Relaxed structures: Al4Ga3P5As2

The amount of Pb in Al4Ga3P5As2 was varied, by putting it in place of one Al atom (site 4 of 4) in cells of 42 and 14 atoms. In each cell the atoms and the lattice relaxed.

Pb substituting for Al (site 4 of 4) in Al4Ga3P5As2 (R3m), 8.33% Pb, spin-polarized, relaxed in PBEsol (VASP):
42
Lattice="-5.8958 3.4042 0.0001 5.8956 3.4038 -0.0002 -1.9647 -1.1343 -22.3893" pbc="T T T"
Al -1.963 -1.112 -22.384
Al -3.948 2.26 -22.383
Al 0.02 2.26 -22.384
P -1.963 3.405 -21.756
P 0.001 0.001 -21.586
P 1.967 3.405 -21.586
Al 0 0.001 -19.211
Al 1.966 3.404 -19.211
Pb -1.967 3.403 -19.081
P -1.965 0.846 -18.3
P 1.715 1.28 -18.3
P 0.248 4.682 -18.304
Al 0.037 4.56 -15.951
Al -1.966 1.091 -15.948
Al 1.927 1.156 -15.948
P -3.903 2.285 -15.195
P -0.029 2.286 -15.195
P -1.966 5.64 -15.195
Al -3.92 2.276 -12.819
Al -0.012 2.276 -12.819
Al -1.965 5.66 -12.819
P 0 0.001 -12.079
P 1.966 3.404 -12.079
P -1.966 3.404 -12.043
Ga 0.001 0.002 -9.714
Ga -1.966 3.404 -9.687
Ga 1.967 3.403 -9.714
As 0.005 4.542 -8.856
As -1.965 1.13 -8.848
As 1.962 1.137 -8.848
Ga -1.966 1.131 -6.403
Ga 1.962 1.136 -6.403
Ga 0.002 4.54 -6.415
As -3.933 2.268 -5.559
As -0.003 2.274 -5.559
As -1.963 5.669 -5.559
Ga -3.934 2.268 -3.11
Ga 0.001 2.277 -3.111
Ga -1.959 5.671 -3.111
P 0.001 0.011 -2.361
P -1.973 3.4 -2.36
P 1.976 3.4 -2.362

Pb substituting for Al (site 4 of 4) in Al4Ga3P5As2 (R3m), 25% Pb, spin-polarized, relaxed in PBEsol (VASP):
14
Lattice="1.9687 3.4099 0 -1.9687 3.4099 0 0 -2.2733 23.2641" pbc="T T T"
P 0 4.547 0.389
Pb 0 4.547 3.308
P 0 2.273 4.643
Al 0 2.273 6.998
P 0 0 7.742
Al 0 0 10.123
P 0 4.547 10.871
Ga 0 4.547 13.236
As 0 2.273 14.086
Ga 0 2.273 16.533
As 0 0 17.377
Ga 0 0 19.833
P 0 4.547 20.576
Al 0 4.547 22.949
